Relaxed structures: KLuS2

In KLuS2, every K atom was replaced by Ag or Cs. Each began in the structure of KLuS2, and the atoms and the lattice relaxed within its symmetry.

KLuS2 (R-3m), relaxed in WC (GPAW):
{"group": "R-3m", "cell": {"a": 3.911, "c": 21.721}, "sites": [["K", "3a", 0, 0, 0], ["Lu", "3b", 0, 0, 0.5], ["S", "6c", 0, 0, 0.2335]]}

KLuS2 (R-3m), relaxed in revTPSS (VASP):
{"group": "R-3m", "cell": {"a": 3.837, "c": 21.372}, "sites": [["K", "3a", 0, 0, 0], ["Lu", "3b", 0, 0, 0.5], ["S", "6c", 0, 0, 0.2351]]}

KLuS2 (R-3m), relaxed in vdW-DF (SIESTA):
{"group": "R-3m", "cell": {"a": 4.028, "c": 22.168}, "sites": [["K", "3a", 0, 0, 0], ["Lu", "3b", 0, 0, 0.5], ["S", "6c", 0, 0, 0.2334]]}

AgLuS2 (R-3m), unstable to distortion according to a learned potential, relaxed in WC (GPAW):
{"group": "R-3m", "cell": {"a": 3.894, "c": 18.101}, "sites": [["Ag", "3a", 0, 0, 0], ["Lu", "3b", 0, 0, 0.5], ["S", "6c", 0, 0, 0.2468]]}

AgLuS2 (R-3m), unstable to distortion according to a learned potential, relaxed in revTPSS (VASP):
{"group": "R-3m", "cell": {"a": 3.856, "c": 17.694}, "sites": [["Ag", "3a", 0, 0, 0], ["Lu", "3b", 0, 0, 0.5], ["S", "6c", 0, 0, 0.2475]]}

AgLuS2 (R-3m), unstable to distortion according to a learned potential, relaxed in vdW-DF (SIESTA):
{"group": "R-3m", "cell": {"a": 3.987, "c": 19.376}, "sites": [["Ag", "3a", 0, 0, 0], ["Lu", "3b", 0, 0, 0.5], ["S", "6c", 0, 0, 0.243]]}

CsLuS2 (R-3m), relaxed in revTPSS (VASP):
{"group": "R-3m", "cell": {"a": 3.871, "c": 23.585}, "sites": [["Cs", "3a", 0, 0, 0], ["Lu", "3b", 0, 0, 0.5], ["S", "6c", 0, 0, 0.2281]]}

CsLuS2 (R-3m), relaxed in vdW-DF (SIESTA):
{"group": "R-3m", "cell": {"a": 4.086, "c": 24.263}, "sites": [["Cs", "3a", 0, 0, 0], ["Lu", "3b", 0, 0, 0.5], ["S", "6c", 0, 0, 0.2267]]}

AgLuS2 (R-3m), held on the lattice of KLuS2, relaxed in PBEsol (VASP):
{"group": "R-3m", "cell": {"a": 3.912, "c": 21.735}, "sites": [["Ag", "3a", 0, 0, 0], ["Lu", "3b", 0, 0, 0.5], ["S", "6c", 0, 0, 0.2382]]}

AgLuS2 (R-3m), held on the lattice of KLuS2, relaxed in revTPSS (VASP):
{"group": "R-3m", "cell": {"a": 3.838, "c": 21.379}, "sites": [["Ag", "3a", 0, 0, 0], ["Lu", "3b", 0, 0, 0.5], ["S", "6c", 0, 0, 0.24]]}

AgLuS2 (R-3m), held on the lattice of KLuS2, relaxed in vdW-DF (SIESTA):
{"group": "R-3m", "cell": {"a": 4.028, "c": 22.168}, "sites": [["Ag", "3a", 0, 0, 0], ["Lu", "3b", 0, 0, 0.5], ["S", "6c", 0, 0, 0.2363]]}
